Relaxed structures from a DFT study of Si on Ca's site in CaF2 (Fm-3m)

They can include metastable forms and reference structures, such as a clean host or a free molecule. Learned potentials proposed many of the starting structures, and made any amorphous part.

A periodic cell (Ca19F40Si, charge -4), relaxed in r2SCAN:
60
Lattice="-2.7192 5.4383 8.1575 8.1575 5.4383 2.7192 -8.1575 5.4383 -2.7192" pbc="T T T"
F -6.332 7.093 -1.018
Ca -5.336 5.432 0.024
Ca -2.591 8.29 -0.014
Ca -2.749 2.498 0.084
Si -0.567 10.477 0.718
F -1.449 4.186 1.065
F -4.118 4.018 1.309
F -4.003 6.777 1.329
F 3.875 4.071 1.375
F -1.344 6.834 1.363
F 1.33 6.768 1.401
F 3.913 6.769 1.372
F -4.102 9.414 1.404
F 1.179 4.091 1.455
F -6.735 6.702 1.491
F 1.711 9.35 1.604
Ca -2.641 5.364 2.611
Ca -0.045 2.455 2.66
Ca 2.633 5.359 2.744
Ca -5.386 8.098 2.743
Ca 0.004 8.254 2.677
Ca -2.683 10.905 2.677
F 5.697 5.49 2.898
F -9.208 9.28 3.799
F -1.242 4.086 3.925
F -4.032 6.702 3.979
F -1.365 6.759 3.992
F -3.993 9.451 4.031
F 1.384 3.974 4.134
F 3.793 6.684 4.121
F 1.275 6.794 4.085
F -6.653 9.51 4.119
F -4.026 12.199 4.135
F -1.331 9.466 4.204
F 1.391 9.477 4.201
F -1.272 12.155 4.308
F 5.907 7.639 4.965
Ca 0.035 5.402 5.404
Ca -2.647 8.079 5.443
Ca -2.668 13.609 5.424
Ca 2.79 8.137 5.486
Ca -5.281 10.834 5.472
Ca 0.052 10.814 5.512
F -4.362 7.148 6.466
F -1.111 6.908 6.617
F 4.2 9.529 6.639
F -3.808 9.609 6.655
F 1.484 6.732 6.801
F -6.578 9.465 6.81
F -6.579 12.182 6.781
F -3.93 12.186 6.839
F -1.212 9.506 6.92
F 1.455 9.491 6.852
F -1.255 12.162 6.89
F 1.408 12.225 6.858
Ca 0.083 8.06 8.16
Ca -2.663 10.884 8.164
Ca 0.012 13.63 8.17
Ca 2.709 10.899 8.268
F 3.569 9.021 8.905

A periodic cell (Ca19F40Si, charge +1, atomic moments summing to 0.6 μB), relaxed in r2SCAN:
60
Lattice="-2.7192 5.4383 8.1575 8.1575 5.4383 2.7192 -8.1575 5.4383 -2.7192" pbc="T T T"
F -4.194 4.037 -1.309
F -6.658 6.989 -1.178
Ca -5.453 5.501 0.048
Ca -0.03 5.467 0.025
Ca -2.831 8.071 0.012
Ca -2.721 2.714 0.054
F -1.038 9.439 1.024
F 1.198 9.866 1.189
F 1.364 4.206 1.339
F -4.107 4.101 1.425
F -1.37 4.09 1.437
F 3.998 6.743 1.407
F -6.844 6.778 1.445
F -4.117 6.806 1.386
F -1.421 6.826 1.413
F 1.299 6.957 1.372
F -3.974 9.517 1.381
Ca -0.008 2.7 2.715
Ca 2.721 5.415 2.745
Ca -5.468 8.153 2.741
Ca -2.747 5.417 2.776
Ca -0.044 8.076 2.821
Ca -2.792 10.939 2.759
F -4.095 6.78 4.042
F -1.425 9.505 3.961
F 1.325 9.49 3.997
F 1.377 4.074 4.092
F 6.734 6.737 4.139
F -1.389 6.792 4.138
F 1.344 6.779 4.09
F 4.021 6.814 4.114
F -6.954 9.512 4.101
F -4.157 9.514 4.108
F -4.139 12.219 4.11
F -1.392 12.222 4.094
F -1.364 4.067 4.23
Ca 0.012 5.482 5.438
Ca -0.035 10.849 5.43
Ca -2.742 13.509 5.375
Ca -2.792 8.135 5.49
Ca 2.683 8.176 5.459
Ca -5.503 10.852 5.457
F -4.29 6.989 6.674
F -1.417 6.617 6.846
F 1.328 6.811 6.805
F -1.404 9.483 6.762
F 1.321 9.532 6.781
F -6.778 12.186 6.796
F -1.361 12.245 6.8
F 1.343 12.239 6.816
F -4.077 12.395 6.836
F 4.046 9.487 6.913
F -4.135 9.646 6.858
F -1.688 14.857 7.127
Si -2.712 15.779 8.146
Ca -0.064 8.141 8.162
Ca 2.675 10.936 8.155
Ca 0.063 13.502 8.194
F 1.429 9.473 9.511
F 4.252 9.868 9.667

A periodic cell (Ca38F78Si, charge +2), relaxed in r2SCAN:
117
Lattice="-8.1575 5.4383 8.1575 -8.1575 -8.1575 5.4383 8.1575 5.4383 8.1575" pbc="T T T"
Ca -2.772 -0.022 2.768
F -1.364 -1.387 3.926
F -1.347 1.365 3.879
F -4.067 -4.085 4.103
F -4.075 -1.39 4.066
F -4.069 1.334 4.066
F 1.37 1.374 4.167
Ca -5.43 -0.061 5.421
Ca 0.019 -0.011 5.395
Ca -2.694 2.71 5.394
Ca -2.71 -2.738 5.456
Ca 2.743 2.74 5.464
Ca -5.38 -5.362 5.563
F -9.025 -7.531 6.318
F -1.333 -1.374 6.714
F -1.34 1.348 6.695
F -4.038 -4.054 6.849
F -6.783 -3.941 6.8
F -4.065 -1.365 6.779
F -6.814 -1.323 6.802
F -6.751 1.307 6.752
F -4.046 1.345 6.754
F 1.361 1.343 6.813
F -4.218 4.048 6.77
F 4.209 4.05 6.813
F -1.41 4.07 6.788
F 1.389 4.083 6.81
F -6.577 -6.51 7.021
F 6.951 4.644 6.999
F -7.285 3.704 7.271
Ca -2.7 -0.007 8.098
Ca -5.356 2.595 8.138
Ca -0.001 2.722 8.124
Ca -8.036 -5.353 8.214
Ca -5.428 -2.67 8.175
Ca -8.169 0.005 8.164
Si -8.165 4.913 8.169
Ca -2.753 5.423 8.167
Ca 2.76 5.413 8.155
F -9.064 3.724 9.086
F -6.97 4.644 9.345
F -1.356 -1.369 9.396
F -1.406 1.391 9.449
F -9.492 -4.072 9.516
F -4.063 -4.042 9.533
F -9.533 -1.375 9.519
F -6.819 -1.293 9.523
F -4.086 -1.309 9.501
F -4.075 1.342 9.499
F 1.325 1.353 9.504
F -6.809 1.491 9.525
F 1.411 4.049 9.512
F 4.219 4.028 9.531
F -4.212 4.073 9.506
F -1.388 4.078 9.49
F -6.761 -4.025 9.554
F -9.571 1.295 9.587
Ca -2.753 -2.616 10.838
Ca -0.122 0.078 10.799
Ca 0.014 5.384 10.846
Ca -8.166 -2.701 10.897
Ca -10.914 -0.054 10.916
Ca -5.461 0 10.881
Ca 2.701 2.651 10.89
Ca -2.748 2.768 10.856
Ca -5.397 5.547 10.923
Ca -8.17 2.581 10.986
F -1.579 -1.066 12.004
F -6.795 4.054 12.135
F -4.173 -1.359 12.235
F 1.355 1.129 12.232
F -4.118 1.4 12.194
F -1.375 1.495 12.207
F 1.365 3.981 12.229
F -4.087 4.113 12.246
F -1.359 4.111 12.233
F 1.386 6.734 12.193
F -1.343 6.762 12.227
F -12.437 -1.368 12.255
F -9.592 -1.385 12.258
F -6.836 -1.375 12.256
F -9.524 1.31 12.3
F -6.805 1.322 12.288
F -4.05 6.838 12.278
Ca -2.772 0.075 13.475
Ca 0.024 8.008 13.508
Ca -8.15 -0.046 13.648
Ca -5.442 2.73 13.601
Ca -0.005 2.707 13.593
Ca -2.724 5.42 13.594
F -3.884 -1.36 14.943
F -1.353 1.168 14.943
F -4.082 1.361 14.924
F -12.132 -1.353 14.971
F -9.473 -1.384 14.971
F -6.705 -1.391 14.953
F -6.784 1.344 15.023
F -9.491 1.352 15.021
F -6.812 4.059 14.97
F -4.082 4.064 14.968
F -1.354 4.063 14.956
F -4.095 6.753 14.974
F -1.36 6.896 14.964
Ca -5.396 -0.024 16.294
Ca -8.15 2.695 16.344
Ca -2.695 2.691 16.288
Ca -5.474 5.41 16.319
Ca -2.802 8.014 16.336
Ca -10.847 0.01 16.357
F -4.055 1.341 17.648
F -4.08 4.037 17.665
F -4.123 6.736 17.7
F -9.492 1.339 17.822
F -6.761 1.306 17.818
F -6.81 4.064 17.838
Ca -5.371 2.7 18.963
F -7.295 3.326 20.881

A periodic cell (Ca38F78Si), relaxed in r2SCAN:
117
Lattice="-8.1575 5.4383 8.1575 -8.1575 -8.1575 5.4383 8.1575 5.4383 8.1575" pbc="T T T"
F -1.497 -1.505 1.481
Ca -2.685 0.001 2.705
F -4.076 -4.079 4.088
F -4.079 -1.356 4.081
F -1.352 -1.357 4.142
F -4.083 1.367 4.074
F -1.354 1.354 4.142
F 1.359 1.354 4.136
Ca -2.711 -2.714 5.44
Ca -5.429 0.006 5.431
Ca -2.715 2.711 5.43
Ca 2.721 2.709 5.43
Ca -5.431 -5.426 5.484
Ca 0.005 -0.002 5.459
F -4.075 -4.073 6.805
F -6.802 -4.003 6.777
F -4.078 -1.354 6.792
F -1.36 -1.363 6.844
F -6.797 -1.306 6.787
F -6.79 1.443 6.78
F -4.081 1.359 6.804
F -1.363 1.362 6.823
F 1.367 1.363 6.825
F -4.144 4.071 6.782
F -1.372 4.076 6.788
F 1.375 4.077 6.786
F 4.143 4.073 6.784
F -6.653 -6.645 6.919
Ca -8.155 -5.461 8.148
Ca -5.452 -2.709 8.146
Ca 0.003 2.731 8.149
Ca -2.716 5.433 8.149
Ca -8.157 0.011 8.152
Ca -2.728 0.006 8.154
Ca -5.43 2.711 8.21
F -9.521 -4.08 9.51
F -6.79 -4.079 9.513
F -4.079 -4.074 9.505
F -9.512 -1.374 9.514
F -6.798 -1.373 9.511
F -4.086 -1.355 9.508
F -1.362 -1.357 9.547
F -9.513 1.301 9.508
F -6.799 1.301 9.51
F -4.073 1.356 9.527
F -1.36 1.363 9.514
F 1.364 1.361 9.513
F -4.021 4.079 9.505
F -1.348 4.072 9.506
F 1.352 4.073 9.511
F 4.024 4.081 9.504
F -6.66 3.937 9.633
Ca -2.763 -2.717 10.826
Ca -0.001 0.045 10.832
Ca -8.156 -2.726 10.864
Ca -10.869 0.002 10.881
Ca -5.442 0.002 10.883
Ca -8.156 2.744 10.871
Ca -2.722 2.722 10.884
Ca 2.726 2.72 10.881
Ca -5.467 5.439 10.864
Ca 0.001 5.421 10.854
F -1.235 -1.48 12.242
F -12.298 -1.358 12.222
F -9.527 -1.364 12.229
F -6.787 -1.364 12.23
F -4.019 -1.359 12.22
F -1.357 1.304 12.224
F 1.362 1.3 12.226
F -9.518 1.353 12.245
F -6.792 1.354 12.244
F -4.077 1.359 12.246
F -4.075 4.08 12.236
F -1.361 4.066 12.228
F 1.366 4.064 12.225
F -4.07 6.804 12.232
F -1.356 6.784 12.219
F 1.359 6.784 12.22
F -6.8 4.081 12.299
Ca -0.001 8.111 13.539
Ca -5.437 -2.723 13.587
Ca -8.156 -0.001 13.594
Ca -2.721 0.008 13.638
Ca -5.44 2.724 13.6
Ca 0.002 2.736 13.585
Ca -2.729 5.442 13.589
F -12.179 -1.367 14.932
F -9.505 -1.364 14.948
F -6.81 -1.364 14.946
F -4.134 -1.367 14.936
F -1.349 1.434 14.935
F -1.355 4.13 14.942
F -1.363 6.875 14.941
F -9.511 1.358 14.969
F -6.799 1.358 14.972
F -4.075 1.364 14.96
F -6.795 4.073 15.002
F -4.076 4.084 14.954
F -4.073 6.798 14.96
F -1.223 9.652 14.959
F 1.224 9.659 14.972
F -1.502 -1.205 15.079
Ca -10.88 -0.011 16.298
Ca -5.432 -0.01 16.296
Ca -8.155 2.713 16.319
Ca -2.7 2.729 16.301
Ca -5.424 5.444 16.31
Ca -2.723 8.152 16.364
F -9.523 1.349 17.698
F -6.79 1.349 17.703
F -4.074 1.363 17.663
F -6.791 4.081 17.711
F -4.068 4.081 17.665
F -4.08 6.793 17.687
Ca -5.387 2.719 18.98
F -6.925 3.947 20.405
Si -8.147 2.716 21.356

A periodic cell (Ca38F78Si, charge -2), relaxed in r2SCAN:
117
Lattice="-8.1575 5.4383 8.1575 -8.1575 -8.1575 5.4383 8.1575 5.4383 8.1575" pbc="T T T"
Ca -2.739 -0.001 2.671
F -4.07 -4.084 4.083
F -4.079 -1.36 4.097
F -1.352 -1.359 4.141
F -4.075 1.361 4.089
F -1.354 1.351 4.139
F 1.354 1.34 4.162
Ca -5.461 -5.472 5.445
Ca -2.713 -2.722 5.429
Ca -5.426 0.001 5.45
Ca -2.71 2.712 5.447
Ca 2.716 2.693 5.438
Ca -0.007 -0.005 5.461
F -6.6 3.884 6.602
F -4.073 -4.076 6.799
F -6.801 -4.007 6.801
F -6.788 -1.362 6.803
F -4.068 -1.361 6.802
F -1.371 -1.358 6.81
F -6.797 1.284 6.802
F -4.069 1.353 6.806
F -1.354 1.362 6.832
F 1.365 1.355 6.836
F 3.99 4.031 6.762
F -3.992 4.084 6.812
F -1.323 4.07 6.803
F 1.355 4.074 6.809
F -9.57 -6.605 6.99
F -6.603 -6.608 7.001
Ca -8.101 -5.426 8.18
Ca -5.426 -2.724 8.154
Ca -8.164 -0.019 8.157
Ca -2.715 0.006 8.179
Ca 0.017 2.724 8.169
Ca -5.459 2.75 8.159
Ca -2.681 5.436 8.163
Ca 2.789 5.44 8.161
F -9.502 -4.083 9.535
F -6.773 -4.077 9.54
F -4.078 -4.082 9.514
F -9.513 -1.396 9.528
F -6.793 -1.394 9.518
F -4.081 -1.361 9.508
F -1.358 -1.359 9.48
F -9.513 1.29 9.511
F -6.806 1.278 9.506
F -4.072 1.363 9.522
F -1.343 1.372 9.523
F 1.386 1.377 9.517
F -3.995 4.089 9.515
F -1.322 4.079 9.529
F 1.354 4.086 9.526
F 3.989 4.037 9.569
F -9.596 3.86 9.741
F -6.604 3.881 9.712
Ca -5.457 5.434 10.848
Ca -8.139 -2.727 10.889
Ca -2.743 -2.724 10.933
Ca -10.868 -0.004 10.875
Ca -5.443 0.007 10.856
Ca 0.057 0.018 10.868
Ca -8.103 2.698 10.895
Ca -2.712 2.719 10.881
Ca 2.714 2.711 10.906
Ca 0.017 5.445 10.874
F -1.408 -1.168 12.061
F -12.151 -1.372 12.25
F -9.481 -1.361 12.233
F -6.801 -1.365 12.237
F -4.159 -1.314 12.19
F -9.505 1.344 12.24
F -6.771 1.342 12.245
F -4.078 1.37 12.241
F -1.356 1.417 12.246
F -4.066 4.081 12.245
F -1.357 4.107 12.237
F 1.363 4.11 12.243
F -4.071 6.798 12.236
F -1.345 6.8 12.225
F 1.386 6.792 12.225
F 1.351 1.439 12.26
F -6.798 4.079 12.315
Si -1.102 -2.713 13.599
Ca -8.14 -0.006 13.594
Ca -2.743 -0.046 13.597
Ca -5.427 2.726 13.598
Ca -0.007 2.734 13.605
Ca -2.712 5.455 13.596
Ca 0.054 8.142 13.581
F -1.436 9.309 14.739
F -12.151 -1.367 14.946
F -9.516 1.354 14.924
F -6.795 1.364 14.929
F -9.482 -1.352 14.96
F -6.801 -1.355 14.953
F -4.16 -1.309 15.004
F -4.079 1.373 14.96
F -1.36 1.407 14.959
F -6.786 4.079 14.958
F -4.068 4.079 14.96
F -1.369 4.076 14.959
F -1.353 6.743 14.961
F -4.076 6.784 14.96
Ca -10.87 0.005 16.317
Ca -5.445 0.025 16.327
Ca -8.165 2.723 16.301
Ca -2.713 2.704 16.324
Ca -5.424 5.432 16.324
Ca -2.737 8.21 16.322
F -9.514 1.37 17.611
F -6.805 1.378 17.597
F -6.802 4.079 17.603
F -4.069 1.357 17.684
F -4.068 4.073 17.672
F -4.078 6.79 17.684
Ca -5.457 2.721 19.069
F -6.6 4.276 20.202

A periodic cell (Ca38F78Si, charge -4), relaxed in r2SCAN:
117
Lattice="-8.1575 5.4383 8.1575 -8.1575 -8.1575 5.4383 8.1575 5.4383 8.1575" pbc="T T T"
F -2.43 -2.404 2.394
Ca -2.754 -0.115 2.569
F -4.085 -4.102 4.087
F -4.153 -1.337 4.121
F -4.071 1.36 4.07
F -1.267 -1.248 4.165
F -1.323 1.394 4.178
F 1.376 1.367 4.162
Ca -2.693 -2.674 5.32
Ca -5.461 -5.466 5.432
Ca -5.412 0.023 5.439
Ca -2.718 2.689 5.436
Ca 2.732 2.723 5.442
Ca 0.012 0.037 5.474
F -6.607 3.904 6.592
F -4.064 -4.059 6.769
F -6.794 -4.016 6.811
F -6.754 -1.358 6.788
F -4.046 -1.36 6.791
F -1.361 -1.356 6.79
F -6.775 1.299 6.779
F -4.053 1.342 6.81
F -4.004 4.08 6.795
F -1.352 4.064 6.796
F 1.285 4.071 6.783
F 3.917 4.073 6.778
F -1.363 1.354 6.852
F 1.374 1.377 6.852
F -6.605 -6.62 6.987
Ca -5.414 -2.736 8.143
Ca -8.143 -0.032 8.113
Ca -5.46 2.748 8.144
Ca -8.142 -5.456 8.152
Ca -0.008 2.711 8.183
Si 6.974 5.433 8.16
Ca -2.697 -0.042 8.254
F -1.275 -1.472 9.411
F -9.462 1.242 9.376
F -9.525 -4.08 9.527
F -6.787 -4.079 9.524
F -4.067 -4.076 9.507
F -9.528 -1.399 9.501
F -6.815 -1.405 9.493
F -4.156 -1.378 9.463
F -6.815 1.282 9.465
F -4.096 1.383 9.491
F -1.331 1.395 9.499
F -3.985 4.085 9.508
F -1.37 4.084 9.527
F 1.238 4.069 9.536
F 3.768 4.094 9.496
F 1.319 1.323 9.557
F -6.545 3.849 9.738
Ca -5.446 0.033 10.842
Ca -10.868 0.075 10.826
Ca -8.267 2.807 10.76
Ca -8.181 -2.724 10.854
Ca -2.709 2.649 10.904
Ca 2.712 2.69 10.893
Ca -5.45 5.431 10.852
Ca -0.026 5.447 10.879
Ca -2.759 -2.599 11.019
Ca -0.111 -0.087 10.964
F -2.428 -0.311 11.189
F -12.145 -1.365 12.223
F -9.529 -1.362 12.201
F -4.392 -1.358 12.248
F -6.92 -1.343 12.199
F -9.481 1.324 12.222
F -6.829 1.398 12.18
F -4.153 1.418 12.249
F -4.06 4.096 12.236
F -1.37 4.122 12.241
F 1.344 4.13 12.239
F -4.072 6.813 12.225
F -1.375 6.8 12.194
F 1.365 6.801 12.218
F 1.365 1.444 12.288
F -1.277 1.489 12.326
F -6.792 4.124 12.303
Ca -2.749 -0.13 13.481
Ca -8.166 0.013 13.549
Ca -10.86 -2.717 13.584
Ca -5.52 -2.715 13.587
Ca -5.457 2.738 13.56
Ca 0.016 2.751 13.621
Ca -2.72 5.466 13.601
Ca 0.013 8.178 13.582
F -1.606 9.242 14.657
F -12.161 -1.361 14.937
F -9.507 -1.342 14.93
F -6.793 1.349 14.885
F -9.529 1.371 14.867
F -4.088 1.372 14.943
F -6.789 4.082 14.944
F -4.087 4.082 14.946
F -1.372 4.07 14.949
F -1.296 6.703 14.884
F -6.865 -1.346 14.951
F -4.225 -1.343 14.964
F -1.334 1.427 14.976
F -4.074 6.795 14.953
F -1.57 -1.114 15.21
Ca -10.872 0.032 16.296
Ca -5.43 0.002 16.297
Ca -8.147 2.688 16.26
Ca -2.721 2.694 16.291
Ca -5.454 5.425 16.33
Ca -2.76 8.302 16.415
F -9.466 1.32 17.543
F -6.773 1.363 17.571
F -6.797 4.044 17.587
F -4.16 6.745 17.648
F -4.066 1.348 17.667
F -4.061 4.065 17.651
Ca -5.451 2.727 19.038
F -6.546 4.316 20.146

A periodic cell (Ca38F78Si, charge -3, atomic moments summing to 0.4 μB), relaxed in r2SCAN:
117
Lattice="-8.1575 5.4383 8.1575 -8.1575 -8.1575 5.4383 8.1575 5.4383 8.1575" pbc="T T T"
F -2.393 -2.39 2.378
Ca -2.743 -0.117 2.655
F -4.095 -4.104 4.088
F -4.143 -1.341 4.124
F -4.071 1.351 4.07
F -1.345 1.379 4.138
F -1.27 -1.255 4.181
F 1.37 1.373 4.15
Ca -2.702 -2.691 5.346
Ca -5.48 -5.471 5.431
Ca -5.423 0.018 5.442
Ca -2.722 2.697 5.437
Ca 2.742 2.731 5.448
Ca 0.011 0.036 5.472
F -6.683 3.95 6.648
F -4.07 -4.068 6.776
F -6.797 -4.028 6.807
F -6.762 -1.359 6.794
F -4.051 -1.36 6.789
F -1.362 -1.358 6.794
F -6.796 1.311 6.777
F -4.071 1.351 6.808
F -1.367 1.357 6.833
F 1.373 1.377 6.844
F -4.032 4.08 6.794
F -1.354 4.068 6.8
F 1.317 4.071 6.788
F 4.002 4.076 6.793
F -6.683 -6.667 6.941
Ca -5.42 -2.736 8.142
Ca -8.139 -0.029 8.125
Ca -8.148 -5.447 8.154
Ca -2.705 -0.026 8.236
Ca -0.011 2.716 8.177
Ca -5.48 2.753 8.157
F -1.273 -1.461 9.403
F -9.452 1.222 9.41
F -9.526 -4.086 9.526
F -6.79 -4.082 9.524
F -4.071 -4.068 9.514
F -9.531 -1.406 9.505
F -6.81 -1.399 9.504
F -4.145 -1.377 9.464
F -6.807 1.291 9.485
F 1.329 1.336 9.548
F -4.098 1.383 9.495
F -1.338 1.405 9.49
F -4.025 4.085 9.515
F -1.376 4.09 9.527
F 1.26 4.067 9.536
F 3.829 4.11 9.473
F -6.651 3.904 9.685
Ca -10.875 0.056 10.85
Ca -8.255 2.764 10.818
Ca -5.475 5.431 10.845
Ca -8.18 -2.726 10.86
Ca -2.745 -2.598 10.93
Ca -5.43 0.02 10.858
Ca -0.097 -0.043 10.926
Ca -2.718 2.664 10.893
Ca 2.728 2.704 10.89
Ca -0.023 5.445 10.885
F -2.395 -0.325 11.207
F -12.181 -1.365 12.232
F -9.535 -1.368 12.216
F -6.899 -1.348 12.211
F -6.83 1.385 12.196
F -4.069 4.1 12.235
F -1.376 4.127 12.242
F 1.345 4.119 12.238
F -4.08 6.812 12.231
F -1.369 6.809 12.213
F 1.366 6.804 12.22
F -4.329 -1.394 12.268
F -9.495 1.317 12.253
F -4.148 1.419 12.251
F 1.356 1.432 12.264
F -1.287 1.5 12.328
F -6.796 4.11 12.292
Ca -2.747 -0.048 13.479
Ca -10.876 -2.72 13.591
Ca -5.519 -2.718 13.593
Si -1.141 -2.716 13.583
Ca -8.17 0.007 13.565
Ca -5.457 2.738 13.567
Ca 0.017 2.752 13.62
Ca -2.727 5.465 13.601
Ca 0.01 8.169 13.588
F -1.515 9.351 14.767
F -12.191 -1.361 14.947
F -9.513 -1.346 14.945
F -6.789 1.345 14.902
F -9.528 1.364 14.91
F -4.083 1.365 14.935
F -6.793 4.08 14.949
F -1.347 6.757 14.93
F -4.157 -1.359 14.95
F -6.846 -1.35 14.954
F -1.35 1.407 14.973
F -4.088 4.081 14.951
F -1.369 4.082 14.951
F -4.082 6.794 14.966
F -1.519 -1.185 15.132
Ca -10.884 0.025 16.306
Ca -5.415 -0.011 16.291
Ca -8.146 2.686 16.27
Ca -2.729 2.695 16.3
Ca -5.457 5.419 16.335
Ca -2.745 8.208 16.424
F -9.504 1.345 17.609
F -6.787 1.346 17.591
F -6.798 4.048 17.61
F -4.082 1.347 17.674
F -4.071 4.059 17.665
F -4.151 6.742 17.655
Ca -5.476 2.729 19.057
F -6.647 4.261 20.211

A periodic cell (Ca38F78Si, charge -1, atomic moments summing to 0.4 μB), relaxed in r2SCAN:
117
Lattice="-8.1575 5.4383 8.1575 -8.1575 -8.1575 5.4383 8.1575 5.4383 8.1575" pbc="T T T"
F -1.506 -1.515 1.485
Ca -2.677 0.009 2.686
F -4.052 -4.068 4.087
F -4.07 -1.351 4.08
F -1.345 -1.349 4.122
F -4.076 1.371 4.078
F -1.349 1.356 4.136
F 1.365 1.354 4.135
Ca -2.693 -2.702 5.432
Ca -5.412 0.007 5.433
Ca 0.006 -0.001 5.449
Ca -2.709 2.714 5.432
Ca 2.722 2.717 5.432
Ca -5.408 -5.41 5.473
F -4.05 -4.052 6.815
F -6.792 -3.996 6.797
F -4.068 -1.354 6.792
F -1.351 -1.363 6.806
F -6.782 -1.314 6.795
F -6.785 1.387 6.777
F -4.065 1.354 6.807
F -1.355 1.361 6.822
F 1.371 1.36 6.824
F -4.119 4.065 6.787
F -1.358 4.065 6.797
F 1.369 4.065 6.797
F 4.13 4.066 6.79
F -6.632 -6.638 6.92
F -6.84 4.028 6.856
Ca -8.152 -5.47 8.117
Ca -5.446 -2.711 8.154
Ca -8.15 -0.002 8.153
Ca -2.705 -0.001 8.161
Ca -5.403 2.693 8.221
Ca 0.006 2.703 8.168
Ca -2.695 5.431 8.154
Ca 2.707 5.433 8.154
F -9.515 -4.085 9.516
F -6.789 -4.085 9.518
F -4.081 -4.07 9.509
F -9.504 -1.381 9.517
F -6.798 -1.382 9.514
F -1.362 -1.369 9.456
F -4.091 -1.347 9.502
F -9.504 1.295 9.505
F -6.798 1.294 9.506
F -4.062 1.346 9.538
F -1.35 1.352 9.527
F 1.365 1.35 9.524
F -4 4.075 9.511
F -1.333 4.067 9.517
F 1.345 4.067 9.518
F 4.015 4.078 9.51
F -6.639 3.923 9.637
Ca -2.754 -2.673 10.84
Ca -5.465 5.443 10.841
Ca -8.151 -2.736 10.868
Ca -10.85 -0.006 10.892
Ca -5.451 -0.006 10.89
Ca 0.005 -0.024 10.903
Ca -2.705 2.715 10.896
Ca 2.717 2.716 10.895
Ca -8.149 2.755 10.857
Ca 0.006 5.43 10.858
F -1.651 -1.13 12.073
F -12.121 -1.382 12.237
F -9.475 -1.366 12.234
F -6.826 -1.367 12.234
F -4.181 -1.381 12.235
F -9.505 1.36 12.242
F -6.793 1.36 12.24
F -4.092 1.368 12.248
F -4.073 4.085 12.238
F -1.359 4.116 12.235
F 1.373 4.118 12.232
F -4.069 6.809 12.239
F -1.357 6.786 12.215
F 1.37 6.787 12.215
F -1.342 1.436 12.253
F 1.357 1.439 12.255
F -6.799 4.09 12.281
Ca 0.005 8.084 13.519
Ca -8.15 0.004 13.592
Ca -2.737 0.028 13.63
Ca -5.45 2.736 13.59
Ca 0.008 2.751 13.594
Ca -2.731 5.444 13.591
F -12.16 -1.362 14.948
F -4.142 -1.363 14.949
F -1.359 6.828 14.939
F -9.494 -1.36 14.954
F -6.81 -1.36 14.952
F -9.505 1.356 14.966
F -6.795 1.356 14.967
F -4.094 1.387 14.971
F -1.353 1.443 14.955
F -6.794 4.075 14.963
F -4.074 4.086 14.953
F -1.359 4.124 14.952
F -4.079 6.793 14.963
F -1.307 9.471 15.013
F -1.512 -1.199 15.075
Ca -10.876 -0.003 16.306
Ca -5.425 -0.004 16.304
Ca -8.152 2.713 16.332
Ca -2.699 2.728 16.311
Ca -5.436 5.436 16.319
Ca -2.739 8.133 16.38
F -6.783 4.07 17.615
F -9.531 1.331 17.702
F -6.772 1.33 17.698
F -4.065 1.369 17.668
F -4.052 4.091 17.66
F -4.082 6.785 17.698
Ca -5.392 2.765 19
F -6.491 4.314 20.226
Si -8.152 2.587 20.917
